PbSi11 (P3m1)

This crystal was derived from SnSi11 (P3m1; itself made from Si by substitution) by replacing Sn by Pb.

How was it computed?
Structure relaxed by PBEsol in a DFT program. Relaxed separately: the machine-learned potential SevenNet-l3i5.

Computing times, on virtual CPUs of a shared Intel Xeon (Granite Rapids) server
Method | k-points | One run
PBEsol | 9×9×2 | 76 s on 1 CPU
r2SCAN+SOC | 9×9×2 | 3.4 min on 4 CPUs
SevenNet-l3i5 | n/a | under 1 s on 1 CPU
One run is the wall time to compute the 12-atom cell from scratch, at fixed geometry with those k-points, plus any analysis of its bands, orbitals and charges, which differs between methods.

The density of states is a broadened average over interpolated bands, and can be 20% or more from the value at the Fermi level itself.

What does the calculation predict?
Formation energy (eV/atom): PBEsol gives 0.125, SevenNet-l3i5 gives 0.137
Volume per atom (Å³): PBEsol gives 21.28, SevenNet-l3i5 gives 22.24
Bulk modulus (GPa): PBEsol gives 83, SevenNet-l3i5 gives 71
Density of states within 0.4 eV of E_F (states/eV per atom): PBEsol gives 0.11
Shear modulus (GPa): PBEsol gives 42, SevenNet-l3i5 gives 32

It has no band gap in PBEsol, and the states at the Fermi level are mainly Si p and Si s. With 12×12×3 k-points in place of 9×9×2, PBEsol gives a density of states within 0.4 eV of E_F of 0.13 states/eV per atom.

What is known of its stability?
At 0 K, PBEsol finds no imaginary vibration at the zone centre, though SevenNet-l3i5 finds it unstable, with imaginary vibration in a supercell of 48 atoms (down to 26i cm⁻¹). In PBEsol it is unstable against its elements.

Where are the atoms?
The crystal is trigonal (P3m1). Its primitive cell in extended XYZ format, in Å:
12
Lattice="3.902 0 0 -1.951 3.3792 0 0 0 19.364" pbc="T T T"
Si 1.951 1.126 1.278
Si 0 2.253 5.891
Si 0 0 5.155
Si 1.951 1.126 8.993
Si 0 2.253 8.247
Si 0 0 12.094
Si 1.951 1.126 11.347
Si 0 2.253 15.199
Si 0 0 14.447
Si 1.951 1.126 18.313
Si 0 2.253 17.556
Pb 0 0 2.505